Relaxed structures: Zr3PdZn2

In Zr3PdZn2, every Pd atom was replaced by Cu, Ag or Au. Each began in the structure of Zr3PdZn2, and the atoms and the lattice relaxed within its symmetry.

Zr3PdZn2 (P4mm), relaxed in PBEsol (our DFT code):
{"group": "P4mm", "cell": {"a": 3.325, "c": 9.817}, "sites": [["Pd", "1b", 0.5, 0.5, 0.8394], ["Zn", "1a", 0, 0, 0.7067], ["Zn", "1b", 0.5, 0.5, 0.1641], ["Zr", "1a", 0, 0, 0.3324], ["Zr", "1a", 0, 0, 0.9988], ["Zr", "1b", 0.5, 0.5, 0.5382]]}

Zr3PdZn2 (P4mm), relaxed in vdW-DF2 (VASP):
{"group": "P4mm", "cell": {"a": 3.471, "c": 10.045}, "sites": [["Pd", "1b", 0.5, 0.5, 0.8436], ["Zn", "1a", 0, 0, 0.7013], ["Zn", "1b", 0.5, 0.5, 0.1657], ["Zr", "1a", 0, 0, 0.3337], ["Zr", "1a", 0, 0, 0.9993], ["Zr", "1b", 0.5, 0.5, 0.536]]}

Zr3PdZn2 (P4mm), relaxed in r2SCAN+D3(BJ)-ATM+SOC (our DFT code):
{"group": "P4mm", "cell": {"a": 3.351, "c": 9.844}, "sites": [["Pd", "1b", 0.5, 0.5, 0.8399], ["Zn", "1a", 0, 0, 0.7063], ["Zn", "1b", 0.5, 0.5, 0.1633], ["Zr", "1a", 0, 0, 0.3331], ["Zr", "1a", 0, 0, 0.9981], ["Zr", "1b", 0.5, 0.5, 0.5389]]}

Zr3PdZn2 (P4mm), relaxed in LDA (SIESTA):
{"group": "P4mm", "cell": {"a": 3.301, "c": 9.647}, "sites": [["Pd", "1b", 0.5, 0.5, 0.8399], ["Zn", "1a", 0, 0, 0.7059], ["Zn", "1b", 0.5, 0.5, 0.1644], ["Zr", "1a", 0, 0, 0.332], ["Zr", "1a", 0, 0, 0.9995], ["Zr", "1b", 0.5, 0.5, 0.5379]]}

Zr3CuZn2 (P4mm), relaxed in PBEsol (our DFT code):
{"group": "P4mm", "cell": {"a": 3.066, "c": 11.19}, "sites": [["Cu", "1b", 0.5, 0.5, 0.8312], ["Zn", "1a", 0, 0, 0.7179], ["Zn", "1b", 0.5, 0.5, 0.1614], ["Zr", "1a", 0, 0, 0.3353], ["Zr", "1a", 0, 0, 0.9954], ["Zr", "1b", 0.5, 0.5, 0.5385]]}

Zr3CuZn2 (P4mm), relaxed in vdW-DF2 (VASP):
{"group": "P4mm", "cell": {"a": 3.252, "c": 11.2}, "sites": [["Cu", "1b", 0.5, 0.5, 0.8373], ["Zn", "1a", 0, 0, 0.7142], ["Zn", "1b", 0.5, 0.5, 0.1621], ["Zr", "1a", 0, 0, 0.3351], ["Zr", "1a", 0, 0, 0.9989], ["Zr", "1b", 0.5, 0.5, 0.532]]}

Zr3CuZn2 (P4mm), relaxed in r2SCAN+D3(BJ)-ATM+SOC (our DFT code):
{"group": "P4mm", "cell": {"a": 3.139, "c": 10.906}, "sites": [["Cu", "1b", 0.5, 0.5, 0.8314], ["Zn", "1a", 0, 0, 0.7187], ["Zn", "1b", 0.5, 0.5, 0.1614], ["Zr", "1a", 0, 0, 0.3345], ["Zr", "1a", 0, 0, 0.9968], ["Zr", "1b", 0.5, 0.5, 0.5368]]}

Zr3CuZn2 (P4mm), relaxed in LDA (SIESTA) (doubtful: it relaxed to a cell whose proportions differ from the given one's by over 8%):
{"group": "P4mm", "cell": {"a": 2.957, "c": 11.498}, "sites": [["Cu", "1b", 0.5, 0.5, 0.8301], ["Zn", "1a", 0, 0, 0.7176], ["Zn", "1b", 0.5, 0.5, 0.1621], ["Zr", "1a", 0, 0, 0.3364], ["Zr", "1a", 0, 0, 0.9926], ["Zr", "1b", 0.5, 0.5, 0.5408]]}

Zr3AgZn2 (P4mm), relaxed in PBEsol (our DFT code):
{"group": "P4mm", "cell": {"a": 3.09, "c": 11.6}, "sites": [["Ag", "1b", 0.5, 0.5, 0.8328], ["Zn", "1a", 0, 0, 0.6993], ["Zn", "1b", 0.5, 0.5, 0.1689], ["Zr", "1a", 0, 0, 0.0132], ["Zr", "1a", 0, 0, 0.3354], ["Zr", "1b", 0.5, 0.5, 0.53]]}

Zr3AgZn2 (P4mm), relaxed in vdW-DF2 (VASP):
{"group": "P4mm", "cell": {"a": 3.234, "c": 11.975}, "sites": [["Ag", "1b", 0.5, 0.5, 0.8383], ["Zn", "1a", 0, 0, 0.6922], ["Zn", "1b", 0.5, 0.5, 0.1707], ["Zr", "1a", 0, 0, 0.0184], ["Zr", "1a", 0, 0, 0.3364], ["Zr", "1b", 0.5, 0.5, 0.5237]]}

Zr3AgZn2 (P4mm), relaxed in r2SCAN+D3(BJ)-ATM+SOC (our DFT code):
{"group": "P4mm", "cell": {"a": 3.162, "c": 11.341}, "sites": [["Ag", "1b", 0.5, 0.5, 0.8314], ["Zn", "1a", 0, 0, 0.7016], ["Zn", "1b", 0.5, 0.5, 0.1683], ["Zr", "1a", 0, 0, 0.0135], ["Zr", "1a", 0, 0, 0.3355], ["Zr", "1b", 0.5, 0.5, 0.5293]]}

Zr3AgZn2 (P4mm), relaxed in LDA (SIESTA) (doubtful: it relaxed to a cell whose proportions differ from the given one's by over 8%):
{"group": "P4mm", "cell": {"a": 2.991, "c": 11.874}, "sites": [["Ag", "1b", 0.5, 0.5, 0.8323], ["Zn", "1a", 0, 0, 0.6978], ["Zn", "1b", 0.5, 0.5, 0.1702], ["Zr", "1a", 0, 0, 0.0113], ["Zr", "1a", 0, 0, 0.3362], ["Zr", "1b", 0.5, 0.5, 0.5318]]}

Zr3AuZn2 (P4mm), relaxed in PBEsol (our DFT code):
{"group": "P4mm", "cell": {"a": 3.344, "c": 9.947}, "sites": [["Au", "1b", 0.5, 0.5, 0.8379], ["Zn", "1a", 0, 0, 0.7004], ["Zn", "1b", 0.5, 0.5, 0.1718], ["Zr", "1a", 0, 0, 0.0042], ["Zr", "1a", 0, 0, 0.3328], ["Zr", "1b", 0.5, 0.5, 0.5326]]}

Zr3AuZn2 (P4mm), relaxed in vdW-DF2 (VASP):
{"group": "P4mm", "cell": {"a": 3.514, "c": 10.101}, "sites": [["Au", "1b", 0.5, 0.5, 0.8426], ["Zn", "1a", 0, 0, 0.6912], ["Zn", "1b", 0.5, 0.5, 0.1756], ["Zr", "1a", 0, 0, 0.0055], ["Zr", "1a", 0, 0, 0.3342], ["Zr", "1b", 0.5, 0.5, 0.5305]]}

Zr3AuZn2 (P4mm), relaxed in r2SCAN+D3(BJ)-ATM+SOC (our DFT code):
{"group": "P4mm", "cell": {"a": 3.365, "c": 9.988}, "sites": [["Au", "1b", 0.5, 0.5, 0.8379], ["Zn", "1a", 0, 0, 0.7012], ["Zn", "1b", 0.5, 0.5, 0.1713], ["Zr", "1a", 0, 0, 0.0032], ["Zr", "1a", 0, 0, 0.333], ["Zr", "1b", 0.5, 0.5, 0.5331]]}

Zr3AuZn2 (P4mm), relaxed in LDA (SIESTA):
{"group": "P4mm", "cell": {"a": 3.312, "c": 9.795}, "sites": [["Au", "1b", 0.5, 0.5, 0.8387], ["Zn", "1a", 0, 0, 0.7004], ["Zn", "1b", 0.5, 0.5, 0.1705], ["Zr", "1a", 0, 0, 0.0053], ["Zr", "1a", 0, 0, 0.332], ["Zr", "1b", 0.5, 0.5, 0.5326]]}
